Tetragonal Na2ScBiSb from first principles

This crystal was built from Na2NdBiSb (P4/nmm; itself made from Li2NdSb2 by substitution) by replacing Nd by Sc.

How was it computed?
PBEsol: plane-wave DFT (VASP), gave the structure
PET-OMat-S: machine-learned potential, relaxed for itself
r2SCAN: meta-GGA DFT (VASP), at the PBEsol geometry

Computing times, on virtual CPUs of a shared server
Method | k-points | One run
PBEsol (VASP) | 7×7×3 | 98 s on 6 CPUs
r2SCAN (VASP) | 7×7×3 | 19 min on 2 CPUs
PET-OMat-S | n/a | under 1 s on 1 CPU
One run is the wall time to compute the 10-atom cell from scratch, at fixed geometry with those k-points, plus any analysis of its bands, orbitals and charges, which differs between methods.

An atom moved by 1.6 Å as the cell relaxed, so its bonds may not be those that it was built with. The cell's proportions changed by 42% as it relaxed. A machine-learned potential finds that this structure, once disturbed, distorts and gains at least 6 meV per atom. The density of states is a broadened average over interpolated bands, and can be 20% or more from the value at the Fermi level itself.

Where are the atoms?
The crystal is tetragonal (P4/nmm). Its primitive cell in POSCAR format:
Na2ScBiSb
1.0
4.2354 0 0
0 4.2354 0
0 0 16.8498
Na Sb Sc Bi
4 2 2 2
Direct
0 0.5 0.3535
0.5 0 0.6465
0 0 0
0.5 0.5 0
0 0 0.5
0.5 0.5 0.5
0 0.5 0.8206
0.5 0 0.1794
0.5 0 0.8371
0 0.5 0.1629

What is known of its stability?
At 0 K, PET-OMat-S finds it unstable, with imaginary vibration at the zone centre (down to 117i cm⁻¹).

What does the calculation predict?
Method | Formation energy (eV/atom) | Volume per atom (Å³) | Density of states at E_F (states/eV per atom)
PBEsol | −0.154 | 30.23 | 0.91
PET-OMat-S | −0.137 | 31.45 | n/a
r2SCAN | n/a | n/a | 0.83

It has no band gap in PBEsol, and the states at the Fermi level are mainly Sc d.